Relaxed structures: W4Se5Te3

A uniaxial stress strained W4Se5Te3 along [1-100]. Positive strain is tensile. Indices refer to the conventional cell of the ordered crystal (P3m1). The atoms and the rest of the lattice relaxed, so that the only stress is the imposed one.

W4Se5Te3 (P3m1), -0.5% uniaxial strain along [1-100], relaxed in PBE+D3(BJ) (GPAW):
{"group": "Cm", "cell": {"a": 5.779, "b": 3.356, "c": 26.294, "beta": 90.0}, "sites": [["Se", "2a", 0.3338, 0, 0.3049], ["Se", "2a", 0.3339, 0, 0.4312], ["Se", "2a", 0.3339, 0, 0.9497], ["Se", "2a", 0.4995, 0.5, 0.0639], ["Se", "2a", 0.4995, 0.5, 0.1902], ["Te", "2a", 0.3338, 0, 0.8149], ["Te", "2a", 0.4995, 0.5, 0.5493], ["Te", "2a", 0.4995, 0.5, 0.6927], ["W", "2a", 0, 0, 0.887], ["W", "2a", 0.0001, 0, 0.368], ["W", "2a", 0.3332, 0, 0.1271], ["W", "2a", 0.3334, 0, 0.621]]}

W4Se5Te3 (P3m1), -1% uniaxial strain along [1-100], relaxed in PBE+D3(BJ) (GPAW):
{"group": "Cm", "cell": {"a": 5.75, "b": 3.359, "c": 26.316, "beta": 90.0}, "sites": [["Se", "2a", 0.3344, 0, 0.3049], ["Se", "2a", 0.3344, 0, 0.9497], ["Se", "2a", 0.3344, 0, 0.4312], ["Se", "2a", 0.4989, 0.5, 0.0639], ["Se", "2a", 0.4989, 0.5, 0.1902], ["Te", "2a", 0.3343, 0, 0.8149], ["Te", "2a", 0.499, 0.5, 0.5493], ["Te", "2a", 0.499, 0.5, 0.6927], ["W", "2a", 0.0001, 0, 0.887], ["W", "2a", 0.0002, 0, 0.368], ["W", "2a", 0.3331, 0, 0.1271], ["W", "2a", 0.3334, 0, 0.621]]}

W4Se5Te3 (P3m1), -1.5% uniaxial strain along [1-100], relaxed in PBE+D3(BJ) (GPAW):
{"group": "Cm", "cell": {"a": 5.721, "b": 3.362, "c": 26.337, "beta": 90.01}, "sites": [["Se", "2a", 0.3349, 0, 0.3048], ["Se", "2a", 0.3349, 0, 0.9498], ["Se", "2a", 0.3349, 0, 0.4312], ["Se", "2a", 0.4984, 0.5, 0.0638], ["Se", "2a", 0.4984, 0.5, 0.1902], ["Te", "2a", 0.3348, 0, 0.8148], ["Te", "2a", 0.4984, 0.5, 0.5493], ["Te", "2a", 0.4985, 0.5, 0.6928], ["W", "2a", 0.0001, 0, 0.8871], ["W", "2a", 0.0003, 0, 0.368], ["W", "2a", 0.333, 0, 0.1271], ["W", "2a", 0.3334, 0, 0.6211]]}

W4Se5Te3 (P3m1), -1.5% uniaxial strain along [1-100], other dimensions held, relaxed in PBE+D3(BJ) (GPAW):
{"group": "Cm", "cell": {"a": 5.721, "b": 3.353, "c": 26.274, "beta": 90.0}, "sites": [["Se", "2a", 0.3347, 0, 0.95], ["Se", "2a", 0.3347, 0, 0.4314], ["Se", "2a", 0.3347, 0, 0.3046], ["Se", "2a", 0.4986, 0.5, 0.1905], ["Se", "2a", 0.4986, 0.5, 0.0637], ["Te", "2a", 0.3346, 0, 0.8147], ["Te", "2a", 0.4987, 0.5, 0.693], ["Te", "2a", 0.4987, 0.5, 0.549], ["W", "2a", 0.0001, 0, 0.8871], ["W", "2a", 0.0003, 0, 0.368], ["W", "2a", 0.333, 0, 0.1271], ["W", "2a", 0.3334, 0, 0.621]]}
